Crystal record: Ag2Rh2Pt5 (Imm2)

Ag2Rh2Pt5 was modelled from Rh4Pt5 (I4/mmm) by replacing 50% of the Rh by Ag in an ordered pattern.

How was it computed?
The geometry is from r2SCAN (our DFT code, 500 eV cutoff) under symmetry constraints. Values from the hybrid HSE06 (our DFT code), PBEsol (our DFT code) and the machine-learned potential PET-OMAD-S follow a separate relaxation.

Computing times, on virtual CPUs of a shared AMD EPYC server
Method | k-points | One run
r2SCAN (our DFT code) | 8×8×8 | 3.4 min on 1 CPU
PBEsol (our DFT code) | 8×8×8 | 2.3 min on 1 CPU
mBEEF (VASP) | 8×8×8 | not given
r2SCAN+rVV10 (VASP) | 8×8×8 | not given
HSE06 (our DFT code) | 8×8×8 | 1.8 min on 16 CPUs
PET-OMAD-S | n/a | under 1 s on 1 CPU
One run is the wall time to compute the 9-atom cell from scratch, at fixed geometry with those k-points, plus any analysis of its bands, orbitals and charges, which differs between methods.

HSE06 tends to make a metal's bands too wide and its moments too large, so a GGA is often nearer to measurement. The density of states is a broadened average over interpolated bands, and can be 20% or more from the value at the Fermi level itself.

Where are the atoms?
The crystal is orthorhombic (Imm2). Its primitive cell in POSCAR format:
Ag2Rh2Pt5
1.0
-4.1906 4.1502 1.9816
4.1906 -4.1502 1.9816
4.1906 4.1502 -1.9816
Rh Ag Pt
2 2 5
Direct
0.3398 0.3345 0.6743
0.6602 0.3345 0.9947
0.6657 0.6675 0.3332
0.3343 0.6675 0.0017
0 0.9907 0.9907
0 0.3379 0.3379
0 0.6685 0.6685
0.3334 0.9995 0.3328
0.6666 0.9995 0.6661

What does the calculation predict?
Property | r2SCAN | HSE06 | PBEsol | PET-OMAD-S
Formation energy (eV/atom) | 0.085 | 0.097 | 0.099 | 0.096
Volume per atom (Å³) | 15.32 | 15.26 | 14.99 | 14.94
Bulk modulus (GPa) | 219 | n/a | 239 | 229
Density of states within 0.4 eV of E_F (states/eV per atom) | 1.39 | 0.91 | 1.46 | n/a
Shear modulus (GPa) | 71 | n/a | 78 | 73
Debye temperature from elasticity (K) | 277 | n/a | 290 | 279

It has no band gap in r2SCAN, and the states at the Fermi level are mainly Pt d and Rh d. It has none in HSE06 either.

What is known of its stability?
At 0 K, PBEsol finds no imaginary vibration at the zone centre. In r2SCAN it is unstable against its elements.